Computed properties of Pb2Si2CGe3 (Pm)

Pb2Si2CGe3 was modelled from Sn2Si2CGe3 (Pm; itself made from SiGe by substitution) by replacing Sn by Pb.

We optimised the atoms and lattice with plane-wave r2SCAN in VASP, keeping the symmetry. For comparison we relaxed it with the machine-learned potential SevenNet-0.

Computing times, on virtual CPUs of a shared server
Method | k-points | One run
r2SCAN (VASP) | 6×9×5 | not given
r2SCAN (GPAW) | 6×9×5 | 3.7 min on 8 CPUs
r2SCAN+rVV10 (VASP) | 6×9×5 | not given
SevenNet-0 | n/a | under 1 s on 1 CPU
One run is the wall time to compute the 8-atom cell from scratch, at fixed geometry with those k-points, plus any analysis of its bands, orbitals and charges, which differs between methods.

The density of states is a broadened average over interpolated bands, and can be 20% or more from the value at the Fermi level itself. The formation energy's elemental references include diamond-cubic C.

The crystal is monoclinic (Pm). Its primitive cell in POSCAR format:
Pb2Si2CGe3
1.0
5.7114 0 -0.015
0 3.9838 0
-0.0212 0 8.0024
C Si Ge Pb
1 2 3 2
Direct
0.2103 0 0.2215
0.0268 0 0.0272
0.5236 0.5 0.7657
0.2808 0 0.7777
0.7899 0.5 0.9956
0.7086 0.5 0.5038
0.0184 0 0.4807
0.4416 0.5 0.2277

At 0 K, SevenNet-0 finds a vibration that is very soft or unstable. In r2SCAN it is unstable against its elements.

Property | r2SCAN | SevenNet-0
Formation energy (eV/atom) | 0.395 | 0.412
Volume per atom (Å³) | 22.76 | 24.22
Bulk modulus (GPa) | n/a | 49
Density of states at E_F (states/eV per atom) | 0.10 | n/a

It has no band gap in r2SCAN.